Relaxed structures: Sc3InN4

In Sc3InN4, every In atom was replaced by Al or Ga. Each began in the structure of Sc3InN4, and the atoms and the lattice relaxed within its symmetry.

Sc3InN4 (R-3m), relaxed in PBEsol (VASP):
{"group": "R-3m", "cell": {"a": 3.207, "c": 31.096}, "sites": [["In", "3b", 0, 0, 0.5], ["N", "6c", 0, 0, 0.1225], ["N", "6c", 0, 0, 0.3746], ["Sc", "3a", 0, 0, 0], ["Sc", "6c", 0, 0, 0.2506]]}

Sc3InN4 (R-3m), relaxed in LDA (SIESTA):
{"group": "R-3m", "cell": {"a": 3.185, "c": 30.862}, "sites": [["In", "3b", 0, 0, 0.5], ["N", "6c", 0, 0, 0.1221], ["N", "6c", 0, 0, 0.3745], ["Sc", "3a", 0, 0, 0], ["Sc", "6c", 0, 0, 0.2507]]}

Sc3GaN4 (R-3m), relaxed in LDA (SIESTA):
{"group": "R-3m", "cell": {"a": 3.115, "c": 30.012}, "sites": [["Ga", "3b", 0, 0, 0.5], ["N", "6c", 0, 0, 0.1275], ["N", "6c", 0, 0, 0.3761], ["Sc", "3a", 0, 0, 0], ["Sc", "6c", 0, 0, 0.2475]]}

Sc3GaN4 (R-3m), held on the lattice of Sc3InN4, relaxed in PBEsol (VASP):
{"group": "R-3m", "cell": {"a": 3.207, "c": 31.096}, "sites": [["Ga", "3b", 0, 0, 0.5], ["N", "6c", 0, 0, 0.1274], ["N", "6c", 0, 0, 0.3761], ["Sc", "3a", 0, 0, 0], ["Sc", "6c", 0, 0, 0.2477]]}

Sc3GaN4 (R-3m), held on the lattice of Sc3InN4, relaxed in LDA (SIESTA):
{"group": "R-3m", "cell": {"a": 3.185, "c": 30.861}, "sites": [["Ga", "3b", 0, 0, 0.5], ["N", "6c", 0, 0, 0.1272], ["N", "6c", 0, 0, 0.3761], ["Sc", "3a", 0, 0, 0], ["Sc", "6c", 0, 0, 0.2477]]}
